Relaxed structures: HfSiO4

Films of HfSiO4 with (010) faces were cut to different thicknesses. Each has the bulk's composition, and bare surfaces. Indices refer to the conventional cell of the ordered crystal (Cmmm). The in-plane lattice was held at the bulk's, and all atoms relaxed.

The (010) surface of HfSiO4 (Cmmm), 6.6 Å film, relaxed in PBE (VASP):
12
Lattice="6.3715 0 0 0 2.9713 0 0 0 18.6271" pbc="T T F"
O 0 0 6.365
Si 0 1.486 7.259
O 1.832 1.486 7.492
O 4.539 1.486 7.492
Hf 3.186 0 7.937
O 0 0 8.766
O 3.186 0 9.861
Hf 0 0 10.69
O 1.353 1.486 11.135
O 5.018 1.486 11.135
Si 3.186 1.486 11.368
O 3.186 0 12.262

The (010) surface of HfSiO4 (Cmmm), 9.8 Å film, relaxed in PBE (VASP):
18
Lattice="6.3715 0 0 0 2.9713 0 0 0 21.9087" pbc="T T F"
O 0 0 6.478
Si 0 1.486 7.424
O 1.855 1.486 7.494
O 4.516 1.486 7.494
Hf 3.186 0 7.817
O 0 0 8.859
O 3.186 0 9.793
Hf 0 0 10.954
O 1.447 1.486 10.954
Si 3.186 1.486 10.954
O 4.925 1.486 10.954
O 3.186 0 12.115
O 0 0 13.05
Hf 3.186 0 14.092
O 1.855 1.486 14.414
O 4.516 1.486 14.414
Si 0 1.486 14.485
O 0 0 15.43

The (010) surface of HfSiO4 (Cmmm), 13.1 Å film, relaxed in PBE (VASP):
24
Lattice="6.3715 0 0 0 2.9713 0 0 0 25.1902" pbc="T T F"
O 0 0 6.38
Si 0 1.486 7.302
O 1.849 1.486 7.466
O 4.522 1.486 7.466
Hf 3.186 0 7.867
O 0 0 8.765
O 3.186 0 9.824
Hf 0 0 10.764
O 1.414 1.486 10.962
O 4.958 1.486 10.962
Si 3.186 1.486 11.115
O 3.186 0 12.179
O 0 0 13.011
Si 0 1.486 14.075
O 1.772 1.486 14.228
O 4.599 1.486 14.228
Hf 3.186 0 14.426
O 0 0 15.366
O 3.186 0 16.425
Hf 0 0 17.323
O 1.336 1.486 17.724
O 5.035 1.486 17.724
Si 3.186 1.486 17.888
O 3.186 0 18.81
